Orthorhombic Cu3In5Sn3Sb from first principles

This crystal was modelled from Au3In5Sn3Sb (Amm2; itself made from AuIn2 by substitution) by replacing Au by Cu.

The geometry is from PBEsol (VASP, 500 eV cutoff) under symmetry constraints. Values from the machine-learned potential PET-OMat-S follow a separate relaxation.

Computing times, on virtual CPUs of a shared server
Method | k-points | One run
PBEsol (VASP) | 6×4×4 | 3.9 min on 6 CPUs
PET-OMat-S | n/a | under 1 s on 1 CPU
One run is the wall time to compute the 12-atom cell from scratch, at fixed geometry with those k-points, plus any analysis of its bands, orbitals and charges, which differs between methods.

The density of states is a broadened average over interpolated bands, and can be 20% or more from the value at the Fermi level itself.

Formation energy (eV/atom): PBEsol gives 0.029, PET-OMat-S gives 0.038
Volume per atom (Å³): PBEsol gives 23.29, PET-OMat-S gives 24.73
Bulk modulus (GPa): PET-OMat-S gives 47
Density of states within 0.4 eV of E_F (states/eV per atom): PBEsol gives 0.40

It has no band gap in PBEsol.

At 0 K, PET-OMat-S finds no imaginary vibration in a supercell of 24 atoms. In PBEsol it is unstable against its elements.

The crystal is orthorhombic, Amm2 (No. 38), with a = 4.480 Å, b = 9.291 Å, c = 13.427 Å. Its sites are In 2a (0, 0, 0.3861), 4e (1/2, 0.273, 0.1309), 2a (0, 0, 0.8467), 2a (0, 0, 0.6183); Sn 2a (0, 0, 0.1568), 4e (1/2, 0.229, 0.3648); Sb 2b (1/2, 0, 0.0011); Cu 4d (0, 0.250, 0.2503), 2b (1/2, 0, 0.4989).